Computed properties of Zr4AgSnC2 (P-6m2)

Zr4AgSnC2 was modelled from Zr4AuSnC2 (P-6m2) by replacing Au by Ag.

r2SCAN: meta-GGA DFT, gave the structure
PBEsol: plane-wave DFT, relaxed for itself

Computing times, on virtual CPUs of a shared Intel Xeon server
Method | k-points | One run
r2SCAN | 14×14×3 | 2.2 min on 1 CPU
PBEsol | 14×14×3 | 87 s on 1 CPU
r2SCAN+D3(BJ)+SOC | 14×14×3 | 2.5 min on 2 CPUs
HSE06 | 11×11×3 | 62 s on 8 CPUs
One run is the wall time to compute the 8-atom cell from scratch, at fixed geometry with those k-points, plus any analysis of its bands, orbitals and charges, which differs between methods.

The formation energy's elemental references include diamond-cubic C. The resistivity is only the part that phonons cause in a perfect, ordered crystal, by the Boltzmann equation with harmonic phonons and no thermal expansion. In tests, half of 74 compounds measured 1.1 to 2 times r2SCAN's value, or 1.2 to 2.1 times PBEsol's, in part from their defects. A quarter measured more, carbides often several times as much, and a few about a third less than was computed. The mean over directions is the inverse of the mean conductivity, and is near a polycrystal's value.

The crystal is hexagonal (P-6m2). Its primitive cell in extended XYZ format, in Å:
8
Lattice="3.3397 0 0 -1.6698 2.8922 0 0 0 14.7049" pbc="T T T"
C 1.67 0.964 3.657
C 1.67 0.964 11.048
Zr 0 0 4.913
Zr 0 0 9.792
Zr 0 1.928 2.391
Zr 0 1.928 12.314
Sn 0 1.928 7.352
Ag 0 0 0

Property | Method and value
Formation energy (eV/atom) | r2SCAN gives −0.730, PBEsol gives −0.700
Volume per atom (Å³) | r2SCAN gives 17.75, PBEsol gives 17.22
Resistivity from phonons at 300 K (mean over directions), in μΩ cm | r2SCAN gives 44.1, PBEsol gives 36.1
Bulk modulus (GPa) | PBEsol gives 132

It has no band gap in r2SCAN, and the states at the Fermi level are mainly Zr d. It has none in HSE06 either.

At 0 K, r2SCAN finds no imaginary vibration in a supercell of 400 atoms.